Computed properties of RbAgSiCl6 (P312)

This crystal was built from RbAgSiF6 (P312) by replacing F by Cl.

How was it computed?
We optimised the atoms and lattice with plane-wave PBEsol in VASP, keeping the symmetry. For comparison we relaxed it with the hybrid HSE06 (VASP) and the machine-learned potential SevenNet-0+D3(BJ).

Computing times, on virtual CPUs of a shared Intel Xeon server
Method | k-points | One run
PBEsol (VASP) | 4×4×4 | 3.7 min on 1 CPU
r2SCAN (VASP) | 4×4×4 | 4.9 min on 2 CPUs
rMS-RPBEl (VASP) | 4×4×4 | 3 min on 4 CPUs
HSE06 (VASP) | 3×3×3 | 2.4 min on 16 CPUs
SevenNet-0+D3(BJ) | n/a | under 1 s on 1 CPU
One run is the wall time to compute the 9-atom cell from scratch, at fixed geometry with those k-points, plus any analysis of its bands, orbitals and charges, which differs between methods. Semilocal runs correct the energies, forces and stresses of HSE06 (VASP) for a coarse k-mesh, and a single run's time leaves them out.

The HSE06 k-mesh is coarse, which can put its gap about 0.1 eV off.

Where are the atoms?
The crystal is trigonal (P312). Its primitive cell in POSCAR format:
RbAgSiCl6
1.0
6.5681 0 0
-3.2841 5.6882 0
0 0 6.9246
Cl Si Rb Ag
6 1 1 1
Direct
0.3957 0.0539 0.6868
0.9461 0.3419 0.6868
0.6581 0.6043 0.6868
0.9461 0.6043 0.3132
0.6581 0.0539 0.3132
0.3957 0.3419 0.3132
0.6667 0.3333 0.5
0 0 0
0.3333 0.6667 0.5

Rb has 6 Cl at 3.27 Å; Si has 6 Cl at 2.22 Å; Ag has 6 Cl at 2.70 Å.

What does the calculation predict?
Band gap (eV): PBEsol gives 2.57, HSE06 gives 4.28
Formation energy (eV/atom): PBEsol gives −1.165, HSE06 gives −1.205, SevenNet-0+D3(BJ) gives −1.238
Volume per atom (Å³): PBEsol gives 28.75, HSE06 gives 30.19, SevenNet-0+D3(BJ) gives 28.46
Bulk modulus (GPa): PBEsol gives 16, SevenNet-0+D3(BJ) gives 16
Harmonic-mean electron mass (m_e): PBEsol gives 0.754, HSE06 gives 0.660
Shear modulus (GPa): PBEsol gives 5, SevenNet-0+D3(BJ) gives 4

In PBEsol the gap is nearly direct; the valence edge is mainly Ag d and Cl p; the conduction edge is mainly Si s and Cl p. rMS-RPBEl in the program VASP disagrees on the volume per atom, giving 33.06 Å³.

What is known of its stability?
At 0 K, PBEsol finds no imaginary vibration at the zone centre, though PBEsol in the program GPAW finds a vibration that is very soft or unstable.